Relaxed structures: TiRh3

In TiRh3, one Rh atom in 24 was replaced by Ca, Sr or Y. All runs used one cell of 32 atoms, in which the atoms and the lattice relaxed.

Ca substituting for Rh in TiRh3 (Pm-3m), 1 in 24, relaxed in r2SCAN:
{"group": "P4/mmm", "cell": {"a": 7.753, "c": 7.604}, "sites": [["Ca", "1a", 0, 0, 0], ["Rh", "1b", 0, 0, 0.5], ["Rh", "1c", 0.5, 0.5, 0], ["Rh", "1d", 0.5, 0.5, 0.5], ["Rh", "2e", 0, 0.5, 0.5], ["Rh", "2f", 0, 0.5, 0], ["Rh", "8s", 0, 0.2549, 0.2555], ["Rh", "8t", 0.2505, 0.5, 0.2528], ["Ti", "4j", 0.2689, 0.2689, 0], ["Ti", "4k", 0.2493, 0.2493, 0.5]]}

Ca substituting for Rh in TiRh3 (Pm-3m), 1 in 24, relaxed in PBEsol:
{"group": "P4/mmm", "cell": {"a": 7.7, "c": 7.572}, "sites": [["Ca", "1a", 0, 0, 0], ["Rh", "1b", 0, 0, 0.5], ["Rh", "1c", 0.5, 0.5, 0], ["Rh", "1d", 0.5, 0.5, 0.5], ["Rh", "2e", 0, 0.5, 0.5], ["Rh", "2f", 0, 0.5, 0], ["Rh", "8s", 0, 0.2547, 0.2557], ["Rh", "8t", 0.2505, 0.5, 0.2524], ["Ti", "4j", 0.2676, 0.2676, 0], ["Ti", "4k", 0.2497, 0.2497, 0.5]]}

Ca substituting for Rh in TiRh3 (Pm-3m), 1 in 24, relaxed in HSE06:
{"group": "P4/mmm", "cell": {"a": 7.726, "c": 7.56}, "sites": [["Ca", "1a", 0, 0, 0], ["Rh", "1b", 0, 0, 0.5], ["Rh", "1c", 0.5, 0.5, 0], ["Rh", "1d", 0.5, 0.5, 0.5], ["Rh", "2e", 0, 0.5, 0.5], ["Rh", "2f", 0, 0.5, 0], ["Rh", "8s", 0, 0.2549, 0.2556], ["Rh", "8t", 0.2507, 0.5, 0.2526], ["Ti", "4j", 0.2703, 0.2703, 0], ["Ti", "4k", 0.2487, 0.2487, 0.5]]}

Sr substituting for Rh in TiRh3 (Pm-3m), 1 in 24, relaxed in r2SCAN:
{"group": "P4/mmm", "cell": {"a": 7.773, "c": 7.633}, "sites": [["Rh", "1b", 0, 0, 0.5], ["Rh", "1c", 0.5, 0.5, 0], ["Rh", "1d", 0.5, 0.5, 0.5], ["Rh", "2e", 0, 0.5, 0.5], ["Rh", "2f", 0, 0.5, 0], ["Rh", "8s", 0, 0.2565, 0.2588], ["Rh", "8t", 0.2505, 0.5, 0.2529], ["Sr", "1a", 0, 0, 0], ["Ti", "4j", 0.2725, 0.2725, 0], ["Ti", "4k", 0.2505, 0.2505, 0.5]]}

Sr substituting for Rh in TiRh3 (Pm-3m), 1 in 24, relaxed in PBEsol:
{"group": "P4/mmm", "cell": {"a": 7.72, "c": 7.594}, "sites": [["Rh", "1b", 0, 0, 0.5], ["Rh", "1c", 0.5, 0.5, 0], ["Rh", "1d", 0.5, 0.5, 0.5], ["Rh", "2e", 0, 0.5, 0.5], ["Rh", "2f", 0, 0.5, 0], ["Rh", "8s", 0, 0.2563, 0.2582], ["Rh", "8t", 0.2504, 0.5, 0.2526], ["Sr", "1a", 0, 0, 0], ["Ti", "4j", 0.2711, 0.2711, 0], ["Ti", "4k", 0.2506, 0.2506, 0.5]]}

Sr substituting for Rh in TiRh3 (Pm-3m), 1 in 24, relaxed in HSE06:
{"group": "P4/mmm", "cell": {"a": 7.742, "c": 7.587}, "sites": [["Rh", "1b", 0, 0, 0.5], ["Rh", "1c", 0.5, 0.5, 0], ["Rh", "1d", 0.5, 0.5, 0.5], ["Rh", "2e", 0, 0.5, 0.5], ["Rh", "2f", 0, 0.5, 0], ["Rh", "8s", 0, 0.2558, 0.2584], ["Rh", "8t", 0.2507, 0.5, 0.2525], ["Sr", "1a", 0, 0, 0], ["Ti", "4j", 0.2739, 0.2739, 0], ["Ti", "4k", 0.2506, 0.2506, 0.5]]}

Y substituting for Rh in TiRh3 (Pm-3m), 1 in 24, relaxed in r2SCAN:
{"group": "P4/mmm", "cell": {"a": 7.767, "c": 7.605}, "sites": [["Rh", "1b", 0, 0, 0.5], ["Rh", "1c", 0.5, 0.5, 0], ["Rh", "1d", 0.5, 0.5, 0.5], ["Rh", "2e", 0, 0.5, 0.5], ["Rh", "2f", 0, 0.5, 0], ["Rh", "8s", 0, 0.2552, 0.2537], ["Rh", "8t", 0.2501, 0.5, 0.2534], ["Ti", "4j", 0.2713, 0.2713, 0], ["Ti", "4k", 0.2488, 0.2488, 0.5], ["Y", "1a", 0, 0, 0]]}

Y substituting for Rh in TiRh3 (Pm-3m), 1 in 24, relaxed in PBEsol:
{"group": "P4/mmm", "cell": {"a": 7.716, "c": 7.569}, "sites": [["Rh", "1b", 0, 0, 0.5], ["Rh", "1c", 0.5, 0.5, 0], ["Rh", "1d", 0.5, 0.5, 0.5], ["Rh", "2e", 0, 0.5, 0.5], ["Rh", "2f", 0, 0.5, 0], ["Rh", "8s", 0, 0.2551, 0.2538], ["Rh", "8t", 0.2501, 0.5, 0.2531], ["Ti", "4j", 0.2701, 0.2701, 0], ["Ti", "4k", 0.2491, 0.2491, 0.5], ["Y", "1a", 0, 0, 0]]}

Y substituting for Rh in TiRh3 (Pm-3m), 1 in 24, relaxed in HSE06:
{"group": "P4/mmm", "cell": {"a": 7.737, "c": 7.567}, "sites": [["Rh", "1b", 0, 0, 0.5], ["Rh", "1c", 0.5, 0.5, 0], ["Rh", "1d", 0.5, 0.5, 0.5], ["Rh", "2e", 0, 0.5, 0.5], ["Rh", "2f", 0, 0.5, 0], ["Rh", "8s", 0, 0.2547, 0.2539], ["Rh", "8t", 0.2503, 0.5, 0.2528], ["Ti", "4j", 0.2725, 0.2725, 0], ["Ti", "4k", 0.2492, 0.2492, 0.5], ["Y", "1a", 0, 0, 0]]}
